Relaxed structures: Ga

Biaxial strain was applied to pure Ga in the (0001) plane. Positive strain is tensile. The atoms and the rest of the lattice relaxed, so that the only stress is the imposed one.

Ga (R-3m), relaxed in BEEF-vdW (VASP):
{"group": "R-3m", "cell": {"a": 7.204, "c": 18.862}, "sites": [["Ga", "18h", 0.078, 0.539, 0.8059], ["Ga", "18h", 0.0857, 0.5429, 0.0594]]}

Ga (R-3m), -0.75% biaxial strain in the (0001) plane, relaxed in r2SCAN (VASP):
{"group": "R-3m", "cell": {"a": 6.944, "c": 18.431}, "sites": [["Ga", "18h", 0.0774, 0.5387, 0.8064], ["Ga", "18h", 0.0838, 0.5419, 0.0593]]}

Ga (R-3m), -0.75% biaxial strain in the (0001) plane, relaxed in PBEsol (GPAW):
{"group": "R-3m", "cell": {"a": 6.968, "c": 18.589}, "sites": [["Ga", "18h", 0.0784, 0.5392, 0.8063], ["Ga", "18h", 0.0819, 0.5409, 0.0596]]}

Ga (R-3m), -0.75% biaxial strain in the (0001) plane, relaxed in BEEF-vdW (VASP):
{"group": "R-3m", "cell": {"a": 7.15, "c": 18.916}, "sites": [["Ga", "18h", 0.0779, 0.5389, 0.8059], ["Ga", "18h", 0.0844, 0.5422, 0.0594]]}

Ga (R-3m), -1.5% biaxial strain in the (0001) plane, relaxed in r2SCAN (VASP):
{"group": "R-3m", "cell": {"a": 6.892, "c": 18.498}, "sites": [["Ga", "18h", 0.0773, 0.5387, 0.8064], ["Ga", "18h", 0.0822, 0.5411, 0.0593]]}

Ga (R-3m), -1.5% biaxial strain in the (0001) plane, relaxed in PBEsol (GPAW):
{"group": "R-3m", "cell": {"a": 6.915, "c": 18.66}, "sites": [["Ga", "18h", 0.0783, 0.5392, 0.8063], ["Ga", "18h", 0.0804, 0.5402, 0.0596]]}

Ga (R-3m), -1.5% biaxial strain in the (0001) plane, relaxed in BEEF-vdW (VASP):
{"group": "R-3m", "cell": {"a": 7.096, "c": 18.978}, "sites": [["Ga", "18h", 0.0778, 0.5389, 0.8059], ["Ga", "18h", 0.0828, 0.5414, 0.0595]]}

Ga (R-3m), -2.25% biaxial strain in the (0001) plane, relaxed in r2SCAN (VASP):
{"group": "R-3m", "cell": {"a": 6.839, "c": 18.573}, "sites": [["Ga", "18h", 0.077, 0.5385, 0.8064], ["Ga", "18h", 0.0808, 0.5404, 0.0593]]}

Ga (R-3m), -2.25% biaxial strain in the (0001) plane, relaxed in PBEsol (GPAW):
{"group": "R-3m", "cell": {"a": 6.863, "c": 18.744}, "sites": [["Ga", "18h", 0.0781, 0.5391, 0.8062], ["Ga", "18h", 0.0787, 0.5394, 0.0595]]}

Ga (R-3m), -2.25% biaxial strain in the (0001) plane, relaxed in BEEF-vdW (VASP):
{"group": "R-3m", "cell": {"a": 7.042, "c": 19.045}, "sites": [["Ga", "18h", 0.0776, 0.5388, 0.8059], ["Ga", "18h", 0.0811, 0.5406, 0.0595]]}

Ga (R-3m), -2.25% biaxial strain in the (0001) plane, other dimensions held, relaxed in r2SCAN (VASP):
{"group": "R-3m", "cell": {"a": 6.839, "c": 18.375}, "sites": [["Ga", "18h", 0.0777, 0.5388, 0.8063], ["Ga", "18h", 0.0813, 0.5407, 0.0594]]}

Ga (R-3m), -2.25% biaxial strain in the (0001) plane, other dimensions held, relaxed in PBEsol (GPAW):
{"group": "R-3m", "cell": {"a": 6.863, "c": 18.523}, "sites": [["Ga", "18h", 0.0788, 0.5394, 0.806], ["Ga", "18h", 0.0793, 0.5397, 0.0596]]}

Ga (R-3m), -2.25% biaxial strain in the (0001) plane, other dimensions held, relaxed in BEEF-vdW (VASP):
{"group": "R-3m", "cell": {"a": 7.042, "c": 18.861}, "sites": [["Ga", "18h", 0.0781, 0.5391, 0.8058], ["Ga", "18h", 0.0817, 0.5409, 0.0595]]}
